Relaxed structures: CuHg2GaS4

The Cu and Hg atoms of CuHg2GaS4 were arranged in different patterns on the sites that they share. All patterns used one cell of 16 atoms with 6 of these sites, and the atoms and the lattice relaxed.

CuHg2GaS4 (C2), relaxed in r2SCAN (VASP):
{"group": "C2", "cell": {"a": 8.011, "b": 10.978, "c": 5.665, "beta": 134.99}, "sites": [["Cu", "2a", 0, 0.0002, 0], ["Ga", "2b", 0, 0.7504, 0.5], ["Hg", "2a", 0, 0.4996, 0], ["Hg", "2b", 0, 0.2494, 0.5], ["S", "4c", 0.207, 0.8759, 0.4573], ["S", "4c", 0.249, 0.6243, 0.9559]]}

CuHg2GaS4 (C2), relaxed in PBEsol (VASP):
{"group": "C2", "cell": {"a": 7.947, "b": 10.934, "c": 5.619, "beta": 134.99}, "sites": [["Cu", "2a", 0, 0.9998, 0], ["Ga", "2b", 0, 0.2499, 0.5], ["Hg", "2a", 0, 0.5003, 0], ["Hg", "2b", 0, 0.7502, 0.5], ["S", "4c", 0.2082, 0.1233, 0.9598], ["S", "4c", 0.2489, 0.8766, 0.4572]]}

CuHg2GaS4 (Fmm2), relaxed in r2SCAN (VASP):
{"group": "Fmm2", "cell": {"a": 7.845, "b": 7.847, "c": 11.492}, "sites": [["Cu", "4a", 0, 0, 0.2285], ["Ga", "4a", 0, 0, 0.7284], ["Hg", "8b", 0.25, 0.25, 0.4784], ["S", "8c", 0, 0.2492, 0.835], ["S", "8d", 0.2493, 0, 0.6219]]}

CuHg2GaS4 (Fmm2), relaxed in PBEsol (VASP):
{"group": "Fmm2", "cell": {"a": 7.789, "b": 7.792, "c": 11.414}, "sites": [["Cu", "4a", 0, 0, 0.2284], ["Ga", "4a", 0, 0, 0.7284], ["Hg", "8b", 0.25, 0.25, 0.4784], ["S", "8c", 0, 0.2486, 0.3353], ["S", "8d", 0.2485, 0, 0.1216]]}

CuHg2GaS4 (Aem2), relaxed in PBEsol (VASP):
{"group": "Aem2", "cell": {"a": 7.994, "b": 7.88, "c": 10.947}, "sites": [["Cu", "4b", 0.5, 0, 0.4933], ["Ga", "4c", 0.2627, 0.25, 0.2506], ["Hg", "4a", 0, 0, 0.0123], ["Hg", "4c", 0.2729, 0.25, 0.7518], ["S", "4c", 0.0164, 0.25, 0.36], ["S", "4c", 0.4756, 0.25, 0.3897], ["S", "8d", 0.2753, 0.02, 0.1212]]}

CuHg2GaS4 (Ama2), relaxed in PBEsol (VASP):
{"group": "Ama2", "cell": {"a": 7.875, "b": 7.984, "c": 10.962}, "sites": [["Cu", "4a", 0, 0, 0.0086], ["Ga", "4b", 0.25, 0.2484, 0.2506], ["Hg", "4a", 0, 0, 0.4862], ["Hg", "4b", 0.25, 0.2716, 0.7483], ["S", "4b", 0.25, 0.0272, 0.1158], ["S", "4b", 0.25, 0.4867, 0.1341], ["S", "8c", 0.0188, 0.2749, 0.3782]]}
